Relaxed structures: MgZnAl4S8

In MgZnAl4S8, one Al atom in 8 was replaced by Ni, Ge or Pb. All runs used one cell of 28 atoms, in which the atoms and the lattice relaxed.

MgZnAl4S8 (I-4m2), relaxed in PBEsol (GPAW):
{"group": "I-4m2", "cell": {"a": 7.127, "c": 10.067}, "sites": [["Al", "8i", 0, 0.2492, 0.8754], ["Mg", "2c", 0, 0.5, 0.25], ["S", "8i", 0, 0.2267, 0.1135], ["S", "8i", 0, 0.2688, 0.6343], ["Zn", "2b", 0, 0, 0.5]]}

Ni substituting for Al in MgZnAl4S8 (I-4m2), 1 in 8, spin-polarized, relaxed in PBEsol (GPAW):
28
Lattice="-5.0129 -0.0065 5.0129 -5.0195 0 -5.0195 -0.0065 -10.0244 0.0065" pbc="T T T"
S -3.878 -1.135 -3.873
Al -3.778 -8.759 -3.752
S -3.675 -6.349 -3.612
Mg -2.53 -2.53 -2.49
S -6.35 -1.352 -1.351
S -3.679 -8.601 -1.34
Ni -3.769 -6.269 -1.251
S -1.408 -6.349 -1.345
Al -6.259 -3.782 -1.252
Al -1.268 -8.759 -1.241
S -6.093 -6.165 -1.135
S -3.877 -3.968 -1.143
S -1.146 -1.135 -1.142
Zn -5.012 -9.993 -0.008
Zn -0.015 -5.038 0.015
S -1.148 -8.884 1.148
S -3.884 -6.165 1.074
S -6.158 -3.871 1.139
Al -3.768 -3.782 1.24
Al -1.249 -1.249 1.249
Al -6.271 -6.263 1.251
S -1.348 -3.669 1.348
S -3.668 -1.352 1.331
S -6.37 -8.684 1.351
Mg -2.507 -7.492 2.507
S -3.667 -3.693 3.667
Al -3.761 -1.255 3.761
S -3.882 -8.875 3.882

Ge substituting for Al in MgZnAl4S8 (I-4m2), 1 in 8, relaxed in PBEsol (GPAW):
28
Lattice="-5.057 0.0098 5.057 -5.0446 0 -5.0446 0.0098 -10.1181 -0.0098" pbc="T T T"
Mg -2.519 -2.517 -2.525
S -3.662 -8.848 -1.383
S -6.413 -1.351 -1.353
Ge -3.786 -6.315 -1.259
Al -6.318 -3.773 -1.244
S -6.26 -6.178 -1.12
S -3.928 -3.826 -1.117
Zn -5.051 -0.017 0.007
S -1.13 -8.971 1.13
S -3.925 -6.178 1.215
S -6.204 -3.9 1.159
S -8.96 -1.143 1.15
Al -8.826 -8.868 1.25
S -6.394 -8.753 1.349
S -8.719 -6.425 1.285
Al -6.309 -6.308 1.264
Al -3.801 -3.773 1.273
Al -1.258 -1.261 1.258
S -1.359 -3.698 1.359
S -3.691 -1.351 1.368
Mg -2.519 -7.606 2.519
S -6.33 -6.425 3.674
S -3.697 -3.669 3.697
Al -6.295 -8.868 3.781
Al -3.797 -1.252 3.797
S -3.897 -8.982 3.897
S -6.195 -1.143 3.915
Zn -5.041 -5.03 5.041

Pb substituting for Al in MgZnAl4S8 (I-4m2), 1 in 8, relaxed in PBEsol (GPAW):
28
Lattice="-5.1267 0.0668 5.1267 -5.0691 0 -5.0691 0.0668 -10.2047 -0.0668" pbc="T T T"
Mg -2.518 -2.52 -2.551
S -3.577 -9.097 -1.492
S -6.485 -1.316 -1.35
Pb -3.775 -6.362 -1.294
Al -6.389 -3.73 -1.218
S -6.447 -6.139 -1.105
S -4.009 -3.649 -1.06
Zn -5.097 -0.022 0.028
S -1.069 -9.048 1.069
S -8.741 -6.48 1.145
Al -8.835 -8.935 1.21
S -6.274 -3.887 1.205
S -9.048 -1.115 1.173
S -6.387 -8.789 1.318
Al -6.338 -6.314 1.269
Al -3.851 -3.73 1.32
Al -1.265 -1.263 1.265
S -3.964 -6.139 1.378
S -1.375 -3.707 1.375
S -3.719 -1.316 1.416
Mg -2.485 -7.68 2.485
S -6.214 -6.48 3.672
S -3.746 -3.614 3.746
Al -6.279 -8.935 3.766
Al -3.844 -1.217 3.844
S -3.878 -9.049 3.878
S -6.242 -1.115 3.978
Zn -5.091 -4.976 5.091
